Relaxed structures: Zn8S7Se

A uniaxial stress strained Zn8S7Se along [0001]. Positive strain is tensile. The atoms and the rest of the lattice relaxed, so that the only stress is the imposed one.

Zn8S7Se (P3m1), relaxed in LDA (Quantum ESPRESSO):
{"group": "P3m1", "cell": {"a": 3.765, "c": 24.643}, "sites": [["S", "1a", 0, 0, 0.0898], ["S", "1a", 0, 0, 0.5952], ["S", "1b", "1/3", "2/3", 0.4715], ["S", "1b", "1/3", "2/3", 0.8427], ["S", "1c", "2/3", "1/3", 0.3479], ["S", "1c", "2/3", "1/3", 0.7187], ["S", "1c", "2/3", "1/3", 0.9663], ["Se", "1b", "1/3", "2/3", 0.2176], ["Zn", "1a", 0, 0, 0.502], ["Zn", "1a", 0, 0, 0.9967], ["Zn", "1b", "1/3", "2/3", 0.12], ["Zn", "1b", "1/3", "2/3", 0.3785], ["Zn", "1b", "1/3", "2/3", 0.7494], ["Zn", "1c", "2/3", "1/3", 0.2552], ["Zn", "1c", "2/3", "1/3", 0.6257], ["Zn", "1c", "2/3", "1/3", 0.8732]]}

Zn8S7Se (P3m1), +1% uniaxial strain along [0001], relaxed in LDA (Quantum ESPRESSO):
{"group": "P3m1", "cell": {"a": 3.756, "c": 24.892}, "sites": [["S", "1a", 0, 0, 0.0895], ["S", "1a", 0, 0, 0.5948], ["S", "1b", "1/3", "2/3", 0.4712], ["S", "1b", "1/3", "2/3", 0.8424], ["S", "1c", "2/3", "1/3", 0.3477], ["S", "1c", "2/3", "1/3", 0.7184], ["S", "1c", "2/3", "1/3", 0.9659], ["Se", "1b", "1/3", "2/3", 0.2174], ["Zn", "1a", 0, 0, 0.5023], ["Zn", "1a", 0, 0, 0.997], ["Zn", "1b", "1/3", "2/3", 0.1204], ["Zn", "1b", "1/3", "2/3", 0.3788], ["Zn", "1b", "1/3", "2/3", 0.7496], ["Zn", "1c", "2/3", "1/3", 0.2555], ["Zn", "1c", "2/3", "1/3", 0.6259], ["Zn", "1c", "2/3", "1/3", 0.8735]]}

Zn8S7Se (P3m1), +2% uniaxial strain along [0001], relaxed in LDA (Quantum ESPRESSO):
{"group": "P3m1", "cell": {"a": 3.746, "c": 25.138}, "sites": [["S", "1a", 0, 0, 0.0892], ["S", "1a", 0, 0, 0.5946], ["S", "1b", "1/3", "2/3", 0.471], ["S", "1b", "1/3", "2/3", 0.8421], ["S", "1c", "2/3", "1/3", 0.3474], ["S", "1c", "2/3", "1/3", 0.7182], ["S", "1c", "2/3", "1/3", 0.9657], ["Se", "1b", "1/3", "2/3", 0.2172], ["Zn", "1a", 0, 0, 0.5026], ["Zn", "1a", 0, 0, 0.9972], ["Zn", "1b", "1/3", "2/3", 0.1206], ["Zn", "1b", "1/3", "2/3", 0.379], ["Zn", "1b", "1/3", "2/3", 0.7499], ["Zn", "1c", "2/3", "1/3", 0.2557], ["Zn", "1c", "2/3", "1/3", 0.6263], ["Zn", "1c", "2/3", "1/3", 0.8737]]}

Zn8S7Se (P3m1), +3% uniaxial strain along [0001], relaxed in LDA (Quantum ESPRESSO):
{"group": "P3m1", "cell": {"a": 3.738, "c": 25.384}, "sites": [["S", "1a", 0, 0, 0.089], ["S", "1a", 0, 0, 0.5943], ["S", "1b", "1/3", "2/3", 0.4707], ["S", "1b", "1/3", "2/3", 0.8418], ["S", "1c", "2/3", "1/3", 0.3471], ["S", "1c", "2/3", "1/3", 0.7179], ["S", "1c", "2/3", "1/3", 0.9654], ["Se", "1b", "1/3", "2/3", 0.217], ["Zn", "1a", 0, 0, 0.5028], ["Zn", "1a", 0, 0, 0.9975], ["Zn", "1b", "1/3", "2/3", 0.1209], ["Zn", "1b", "1/3", "2/3", 0.3792], ["Zn", "1b", "1/3", "2/3", 0.7501], ["Zn", "1c", "2/3", "1/3", 0.256], ["Zn", "1c", "2/3", "1/3", 0.6264], ["Zn", "1c", "2/3", "1/3", 0.874]]}

Zn8S7Se (P3m1), +3% uniaxial strain along [0001], other dimensions held, relaxed in LDA (Quantum ESPRESSO):
{"group": "P3m1", "cell": {"a": 3.765, "c": 25.384}, "sites": [["S", "1a", 0, 0, 0.0892], ["S", "1a", 0, 0, 0.5945], ["S", "1b", "1/3", "2/3", 0.4709], ["S", "1b", "1/3", "2/3", 0.842], ["S", "1c", "2/3", "1/3", 0.3473], ["S", "1c", "2/3", "1/3", 0.7181], ["S", "1c", "2/3", "1/3", 0.9656], ["Se", "1b", "1/3", "2/3", 0.2173], ["Zn", "1a", 0, 0, 0.5026], ["Zn", "1a", 0, 0, 0.9974], ["Zn", "1b", "1/3", "2/3", 0.1208], ["Zn", "1b", "1/3", "2/3", 0.379], ["Zn", "1b", "1/3", "2/3", 0.7499], ["Zn", "1c", "2/3", "1/3", 0.2558], ["Zn", "1c", "2/3", "1/3", 0.6263], ["Zn", "1c", "2/3", "1/3", 0.8738]]}
